Relaxed structures: ZnCN2

A uniaxial stress strained ZnCN2 along [110]. Positive strain is tensile. The atoms and the rest of the lattice relaxed, so that the only stress is the imposed one.

ZnCN2 (I-42d), relaxed in vdW-DF2 (VASP):
{"group": "I-42d", "cell": {"a": 9.067, "c": 5.487}, "sites": [["C", "8d", 0.0699, 0.25, 0.625], ["N", "16e", 0.0737, 0.1901, 0.8266], ["Zn", "8d", 0.0447, 0.75, 0.125]]}

ZnCN2 (I-42d), relaxed in rev-vdW-DF2 (CP2K):
{"group": "I-42d", "cell": {"a": 8.863, "c": 5.451}, "sites": [["C", "8d", 0.0698, 0.25, 0.625], ["N", "16e", 0.0738, 0.1883, 0.8287], ["Zn", "8d", 0.0421, 0.75, 0.125]]}

ZnCN2 (I-42d), -0.5% uniaxial strain along [110], relaxed in r2SCAN (our DFT code):
{"group": "Fdd2", "cell": {"a": 12.364, "b": 12.426, "c": 5.422}, "sites": [["C", "16b", 0.0911, 0.1591, 0.6249], ["N", "16b", 0.0599, 0.1319, 0.8297], ["N", "16b", 0.1183, 0.1903, 0.4201], ["Zn", "16b", 0.102, 0.3515, 0.3753]]}

ZnCN2 (I-42d), -0.5% uniaxial strain along [110], relaxed in PBEsol (our DFT code):
{"group": "Fdd2", "cell": {"a": 12.362, "b": 12.425, "c": 5.405}, "sites": [["C", "16b", 0.0905, 0.1598, 0.6249], ["N", "16b", 0.059, 0.1325, 0.8313], ["N", "16b", 0.1177, 0.1913, 0.4184], ["Zn", "16b", 0.1024, 0.352, 0.3753]]}

ZnCN2 (I-42d), -0.5% uniaxial strain along [110], relaxed in HSE06 (our DFT code):
{"group": "Fdd2", "cell": {"a": 12.596, "b": 12.66, "c": 5.376}, "sites": [["C", "16b", 0.0893, 0.161, 0.625], ["N", "16b", 0.0581, 0.1331, 0.8293], ["N", "16b", 0.1172, 0.1921, 0.4205], ["Zn", "16b", 0.102, 0.3516, 0.3753]]}

ZnCN2 (I-42d), -1% uniaxial strain along [110], relaxed in r2SCAN (our DFT code):
{"group": "Fdd2", "cell": {"a": 12.301, "b": 12.428, "c": 5.432}, "sites": [["C", "16b", 0.0915, 0.159, 0.6249], ["N", "16b", 0.0603, 0.1319, 0.8294], ["N", "16b", 0.1185, 0.19, 0.42], ["Zn", "16b", 0.1022, 0.3512, 0.3756]]}

ZnCN2 (I-42d), -1% uniaxial strain along [110], relaxed in PBEsol (our DFT code):
{"group": "Fdd2", "cell": {"a": 12.3, "b": 12.425, "c": 5.416}, "sites": [["C", "16b", 0.0909, 0.1597, 0.6249], ["N", "16b", 0.0595, 0.1326, 0.8311], ["N", "16b", 0.1179, 0.191, 0.4184], ["Zn", "16b", 0.1026, 0.3517, 0.3756]]}

ZnCN2 (I-42d), -1% uniaxial strain along [110], relaxed in HSE06 (our DFT code):
{"group": "Fdd2", "cell": {"a": 12.532, "b": 12.664, "c": 5.386}, "sites": [["C", "16b", 0.0897, 0.1609, 0.6249], ["N", "16b", 0.0585, 0.133, 0.829], ["N", "16b", 0.1175, 0.192, 0.4206], ["Zn", "16b", 0.1023, 0.3514, 0.3756]]}

ZnCN2 (I-42d), -1.5% uniaxial strain along [110], relaxed in r2SCAN (our DFT code):
{"group": "Fdd2", "cell": {"a": 12.239, "b": 12.429, "c": 5.442}, "sites": [["C", "16b", 0.0919, 0.1588, 0.6248], ["N", "16b", 0.0608, 0.1319, 0.8292], ["N", "16b", 0.1187, 0.1897, 0.42], ["Zn", "16b", 0.1024, 0.3509, 0.3759]]}

ZnCN2 (I-42d), -1.5% uniaxial strain along [110], relaxed in PBEsol (our DFT code):
{"group": "Fdd2", "cell": {"a": 12.238, "b": 12.426, "c": 5.426}, "sites": [["C", "16b", 0.0914, 0.1595, 0.6248], ["N", "16b", 0.0601, 0.1326, 0.8309], ["N", "16b", 0.1181, 0.1907, 0.4183], ["Zn", "16b", 0.1027, 0.3514, 0.3759]]}

ZnCN2 (I-42d), -1.5% uniaxial strain along [110], relaxed in vdW-DF2 (VASP):
{"group": "Fdd2", "cell": {"a": 12.63, "b": 12.824, "c": 5.518}, "sites": [["C", "16b", 0.0914, 0.1595, 0.6249], ["N", "16b", 0.0597, 0.132, 0.826], ["N", "16b", 0.1186, 0.1911, 0.4232], ["Zn", "16b", 0.1031, 0.3519, 0.3759]]}

ZnCN2 (I-42d), -1.5% uniaxial strain along [110], relaxed in HSE06 (our DFT code):
{"group": "Fdd2", "cell": {"a": 12.469, "b": 12.665, "c": 5.396}, "sites": [["C", "16b", 0.0901, 0.1607, 0.6248], ["N", "16b", 0.0589, 0.133, 0.8288], ["N", "16b", 0.1176, 0.1917, 0.4205], ["Zn", "16b", 0.1025, 0.3511, 0.3759]]}

ZnCN2 (I-42d), -1.5% uniaxial strain along [110], relaxed in rev-vdW-DF2 (CP2K):
{"group": "Fdd2", "cell": {"a": 12.346, "b": 12.516, "c": 5.486}, "sites": [["C", "16b", 0.0921, 0.16, 0.6249], ["N", "16b", 0.0597, 0.1314, 0.8281], ["N", "16b", 0.1198, 0.1928, 0.4213], ["Zn", "16b", 0.1034, 0.3542, 0.3758]]}

ZnCN2 (I-42d), -1.5% uniaxial strain along [110], other dimensions held, relaxed in r2SCAN (our DFT code):
{"group": "Fdd2", "cell": {"a": 12.239, "b": 12.426, "c": 5.411}, "sites": [["C", "16b", 0.0916, 0.159, 0.6248], ["N", "16b", 0.0601, 0.1315, 0.8295], ["N", "16b", 0.119, 0.1904, 0.4197], ["Zn", "16b", 0.1026, 0.351, 0.376]]}

ZnCN2 (I-42d), -1.5% uniaxial strain along [110], other dimensions held, relaxed in PBEsol (our DFT code):
{"group": "Fdd2", "cell": {"a": 12.238, "b": 12.425, "c": 5.395}, "sites": [["C", "16b", 0.0911, 0.1597, 0.6248], ["N", "16b", 0.0594, 0.1323, 0.8312], ["N", "16b", 0.1184, 0.1913, 0.418], ["Zn", "16b", 0.1029, 0.3516, 0.376]]}

ZnCN2 (I-42d), -1.5% uniaxial strain along [110], other dimensions held, relaxed in HSE06 (our DFT code):
{"group": "Fdd2", "cell": {"a": 12.469, "b": 12.659, "c": 5.366}, "sites": [["C", "16b", 0.0899, 0.161, 0.6249], ["N", "16b", 0.0584, 0.133, 0.8292], ["N", "16b", 0.1179, 0.1922, 0.4201], ["Zn", "16b", 0.1026, 0.3512, 0.3759]]}
